Relaxed structures: CrF3

In CrF3, one Cr atom in 8 was replaced by Co or Ni. All runs used one cell of 32 atoms, in which the atoms and the lattice relaxed.

CrF3 (R-3c), spin-polarized, relaxed in PBEsol (Quantum ESPRESSO):
{"group": "R-3c", "cell": {"a": 4.931, "c": 13.202}, "sites": [["Cr", "6b", 0, 0, 0], ["F", "18e", 0, 0.3724, 0.75]]}

Co substituting for Cr in CrF3 (R-3c), 1 in 8, spin-polarized, relaxed in PBEsol (Quantum ESPRESSO):
{"group": "R-3", "cell": {"a": 9.783, "c": 13.137}, "sites": [["Co", "3b", 0, 0, 0.5], ["Cr", "3a", 0, 0, 0], ["Cr", "9d", 0, 0.5, 0.5], ["Cr", "9e", 0, 0.5, 0], ["F", "18f", 0.0011, 0.1846, 0.2491], ["F", "18f", 0.0024, 0.3168, 0.7479], ["F", "18f", 0.0161, 0.1663, 0.9163], ["F", "18f", 0.0215, 0.8556, 0.418]]}

Ni substituting for Cr in CrF3 (R-3c), 1 in 8, spin-polarized, relaxed in PBEsol (Quantum ESPRESSO):
{"group": "R-3", "cell": {"a": 9.864, "c": 13.177}, "sites": [["Cr", "3a", 0, 0, 0], ["Cr", "9d", 0, 0.5, 0.5], ["Cr", "9e", 0, 0.5, 0], ["F", "18f", 0.0002, 0.8134, 0.7506], ["F", "18f", 0.0012, 0.313, 0.7493], ["F", "18f", 0.0201, 0.1667, 0.9167], ["F", "18f", 0.0234, 0.8516, 0.4147], ["Ni", "3b", 0, 0, 0.5]]}
